Relaxed structures: Ba2FeLi

In Ba2FeLi, every Li atom was replaced by Ga, Ag or Cd. Each began in the structure of Ba2FeLi, and the atoms and the lattice relaxed within its symmetry.

Ba2FeLi (R3m), spin-polarized, relaxed in PBEsol (VASP):
{"group": "R3m", "cell": {"a": 4.512, "c": 24.27}, "sites": [["Ba", "3a", 0, 0, 0.1725], ["Ba", "3a", 0, 0, 0.9966], ["Fe", "3a", 0, 0, 0.4177], ["Li", "3a", 0, 0, 0.7512]]}

Ba2FeLi (R3m), spin-polarized, relaxed in r2SCAN (our DFT code):
{"group": "R3m", "cell": {"a": 4.727, "c": 25.66}, "sites": [["Ba", "3a", 0, 0, 0.1722], ["Ba", "3a", 0, 0, 0.9972], ["Fe", "3a", 0, 0, 0.4177], ["Li", "3a", 0, 0, 0.751]]}

Ba2FeGa (R3m), spin-polarized, relaxed in r2SCAN (our DFT code):
{"group": "R3m", "cell": {"a": 4.454, "c": 27.138}, "sites": [["Ba", "3a", 0, 0, 0.8311], ["Ba", "3a", 0, 0, 0.9999], ["Fe", "3a", 0, 0, 0.5822], ["Ga", "3a", 0, 0, 0.2487]]}

Ba2FeAg (R3m), spin-polarized, relaxed in r2SCAN (our DFT code):
{"group": "R3m", "cell": {"a": 4.599, "c": 25.96}, "sites": [["Ag", "3a", 0, 0, 0.7516], ["Ba", "3a", 0, 0, 0.1704], ["Ba", "3a", 0, 0, 0.9984], ["Fe", "3a", 0, 0, 0.4178]]}

Ba2FeCd (R3m), spin-polarized, relaxed in r2SCAN (our DFT code):
{"group": "R3m", "cell": {"a": 4.75, "c": 25.792}, "sites": [["Ba", "3a", 0, 0, 0.172], ["Ba", "3a", 0, 0, 0.997], ["Cd", "3a", 0, 0, 0.7516], ["Fe", "3a", 0, 0, 0.4175]]}

Ba2FeAg (R3m), held on the lattice of Ba2FeLi, spin-polarized, relaxed in PBEsol (VASP):
{"group": "R3m", "cell": {"a": 4.514, "c": 24.273}, "sites": [["Ag", "3a", 0, 0, 0.2486], ["Ba", "3a", 0, 0, 0.0027], ["Ba", "3a", 0, 0, 0.828], ["Fe", "3a", 0, 0, 0.5825]]}

Ba2FeAg (R3m), held on the lattice of Ba2FeLi, spin-polarized, relaxed in r2SCAN (our DFT code):
{"group": "R3m", "cell": {"a": 4.728, "c": 25.665}, "sites": [["Ag", "3a", 0, 0, 0.7515], ["Ba", "3a", 0, 0, 0.1691], ["Ba", "3a", 0, 0, 0.9998], ["Fe", "3a", 0, 0, 0.4177]]}
